ZrRuMnAl (F-43m)

ZrRuMnAl was derived from ZrRuFeAl (F-43m) by replacing Fe by Mn.

Method
We optimised the atoms and lattice with plane-wave PBEsol in VASP, keeping the symmetry. We then ran r2SCAN+SOC (VASP) on the result. For comparison we relaxed it with the machine-learned potential MACE-MPA-0 and LDA (GPAW).

Computing times, on virtual CPUs of a shared Intel Xeon server
Method | k-points | One run
PBEsol (VASP) | 10×10×10 | not given
LDA (GPAW) | 10×10×10 | 2.4 min on 2 CPUs
r2SCAN+SOC (VASP) | 10×10×10 | not given
TM (VASP) | 10×10×10 | not given
RPA@PBEsol (VASP) | n/a | not given
MACE-MPA-0 | n/a | under 1 s on 1 CPU
One run is the wall time to compute the 4-atom cell from scratch, at fixed geometry with those k-points, plus any analysis of its bands, orbitals and charges, which differs between methods. The RPA's time for a cell covers about twenty starts of its program, on the primitive cell and several k-meshes, which count as one run.

The formation energy's elemental references include antiferromagnetic fcc Mn. The density of states is a broadened average over interpolated bands, and can be 20% or more from the value at the Fermi level itself. Bulk ZrRuMnAl was computed with parallel spins. At its relaxed geometry under PBEsol, the lower of two antiparallel starts ends within 15 meV per magnetic atom, so the true order is left open.

Structure
The crystal is cubic (F-43m). Its primitive cell in POSCAR format:
ZrRuMnAl
1.0
0 3.0902 3.0902
3.0902 0 3.0902
3.0902 3.0902 0
Al Mn Zr Ru
1 1 1 1
Direct
0.5 0.5 0.5
0.75 0.75 0.75
0 0 0
0.25 0.25 0.25

Properties
Property | PBEsol | r2SCAN+SOC | MACE-MPA-0 | LDA
Formation energy (eV/atom) | −0.419 | n/a | −0.452 | −0.393
Spin moment per atom (μB) | 0.49 | 0.91 | n/a | 0.47
Volume per atom (Å³) | 14.75 | n/a | 15.62 | 14.31
Bulk modulus (GPa) | 175 | n/a | 145 | n/a
Density of states at E_F (states/eV per atom) | 1.10 | 0.74 | n/a | 1.09
Shear modulus (GPa) | 80 | n/a | 81 | n/a
Debye temperature from elasticity (K) | 438 | n/a | 443 | n/a

It has no band gap in PBEsol, and the states at the Fermi level are mainly Mn d.

Stability
At 0 K, PBEsol finds no imaginary vibration at the zone centre. The RPA's numerical error is about 5 meV per atom in a crystal with a clear gap and 15 in one without (40 in a magnetic metal), or at times three times that, so it doesn't resolve smaller differences. Its formation energies count from magnetic elements whose own energies can be 0.1 to 0.2 eV per atom off. In RPA@PBEsol (VASP), at the PBEsol geometry and so with some strain energy, this crystal's formation energy from the elements is −0.461 eV/atom.